Relaxed structures: Ti3AuN

In Ti3AuN, every Au atom was replaced by Cu, As or Ag. Each began in the structure of Ti3AuN, and the atoms and the lattice relaxed within its symmetry.

Ti3AuN (P63/mmc), relaxed in PBEsol (our DFT code):
{"group": "P6_3/mmc", "cell": {"a": 5.692, "c": 4.887}, "sites": [["Au", "2c", "1/3", "2/3", 0.25], ["N", "2a", 0, 0, 0], ["Ti", "6h", 0.1658, 0.3315, 0.75]]}

Ti3AuN (P63/mmc), relaxed in SCAN+rVV10 (VASP):
{"group": "P6_3/mmc", "cell": {"a": 5.674, "c": 4.927}, "sites": [["Au", "2c", "1/3", "2/3", 0.25], ["N", "2a", 0, 0, 0], ["Ti", "6h", 0.1675, 0.335, 0.75]]}

Ti3AuN (P63/mmc), relaxed in MS2 (VASP):
{"group": "P6_3/mmc", "cell": {"a": 5.702, "c": 4.932}, "sites": [["Au", "2c", "1/3", "2/3", 0.25], ["N", "2a", 0, 0, 0], ["Ti", "6h", 0.1674, 0.3348, 0.75]]}

Ti3CuN (P63/mmc), unstable to distortion according to a learned potential, relaxed in PBEsol (our DFT code):
{"group": "P6_3/mmc", "cell": {"a": 5.587, "c": 4.822}, "sites": [["Cu", "2c", "1/3", "2/3", 0.25], ["N", "2a", 0, 0, 0], ["Ti", "6h", 0.1688, 0.3376, 0.75]]}

Ti3CuN (P63/mmc), unstable to distortion according to a learned potential, relaxed in SCAN+rVV10 (VASP):
{"group": "P6_3/mmc", "cell": {"a": 5.6, "c": 4.868}, "sites": [["Cu", "2c", "1/3", "2/3", 0.25], ["N", "2a", 0, 0, 0], ["Ti", "6h", 0.1694, 0.3387, 0.75]]}

Ti3CuN (P63/mmc), unstable to distortion according to a learned potential, relaxed in MS2 (VASP):
{"group": "P6_3/mmc", "cell": {"a": 5.612, "c": 4.857}, "sites": [["Cu", "2c", "1/3", "2/3", 0.25], ["N", "2a", 0, 0, 0], ["Ti", "6h", 0.17, 0.34, 0.75]]}

Ti3AsN (P63/mmc), unstable to distortion according to a learned potential, relaxed in PBEsol (our DFT code):
{"group": "P6_3/mmc", "cell": {"a": 5.639, "c": 4.85}, "sites": [["As", "2c", "1/3", "2/3", 0.25], ["N", "2a", 0, 0, 0], ["Ti", "6h", 0.1662, 0.3323, 0.75]]}

Ti3AsN (P63/mmc), unstable to distortion according to a learned potential, relaxed in SCAN+rVV10 (VASP):
{"group": "P6_3/mmc", "cell": {"a": 5.604, "c": 5.02}, "sites": [["As", "2c", "1/3", "2/3", 0.25], ["N", "2a", 0, 0, 0], ["Ti", "6h", 0.1668, 0.3336, 0.75]]}

Ti3AsN (P63/mmc), unstable to distortion according to a learned potential, relaxed in MS2 (VASP):
{"group": "P6_3/mmc", "cell": {"a": 5.645, "c": 4.94}, "sites": [["As", "2c", "1/3", "2/3", 0.25], ["N", "2a", 0, 0, 0], ["Ti", "6h", 0.1673, 0.3346, 0.75]]}

Ti3AgN (P63/mmc), relaxed in PBEsol (our DFT code):
{"group": "P6_3/mmc", "cell": {"a": 5.722, "c": 4.902}, "sites": [["Ag", "2c", "1/3", "2/3", 0.25], ["N", "2a", 0, 0, 0], ["Ti", "6h", 0.1651, 0.3302, 0.75]]}

Ti3AgN (P63/mmc), relaxed in SCAN+rVV10 (VASP):
{"group": "P6_3/mmc", "cell": {"a": 5.723, "c": 4.946}, "sites": [["Ag", "2c", "1/3", "2/3", 0.25], ["N", "2a", 0, 0, 0], ["Ti", "6h", 0.1663, 0.3326, 0.75]]}

Ti3AgN (P63/mmc), relaxed in MS2 (VASP):
{"group": "P6_3/mmc", "cell": {"a": 5.741, "c": 4.947}, "sites": [["Ag", "2c", "1/3", "2/3", 0.25], ["N", "2a", 0, 0, 0], ["Ti", "6h", 0.1668, 0.3336, 0.75]]}

Ti3CuN (P63/mmc), held on the lattice of Ti3AuN, relaxed in r2SCAN (our DFT code):
{"group": "P6_3/mmc", "cell": {"a": 5.715, "c": 4.95}, "sites": [["Cu", "2c", "1/3", "2/3", 0.25], ["N", "2a", 0, 0, 0], ["Ti", "6h", 0.1674, 0.3347, 0.75]]}

Ti3CuN (P63/mmc), held on the lattice of Ti3AuN, relaxed in PBEsol (our DFT code):
{"group": "P6_3/mmc", "cell": {"a": 5.692, "c": 4.887}, "sites": [["Cu", "2c", "1/3", "2/3", 0.25], ["N", "2a", 0, 0, 0], ["Ti", "6h", 0.1669, 0.3339, 0.75]]}

Ti3CuN (P63/mmc), held on the lattice of Ti3AuN, relaxed in SCAN+rVV10 (VASP):
{"group": "P6_3/mmc", "cell": {"a": 5.673, "c": 4.926}, "sites": [["Cu", "2c", "1/3", "2/3", 0.25], ["N", "2a", 0, 0, 0], ["Ti", "6h", 0.1684, 0.3368, 0.75]]}

Ti3CuN (P63/mmc), held on the lattice of Ti3AuN, relaxed in MS2 (VASP):
{"group": "P6_3/mmc", "cell": {"a": 5.703, "c": 4.932}, "sites": [["Cu", "2c", "1/3", "2/3", 0.25], ["N", "2a", 0, 0, 0], ["Ti", "6h", 0.1686, 0.3372, 0.75]]}
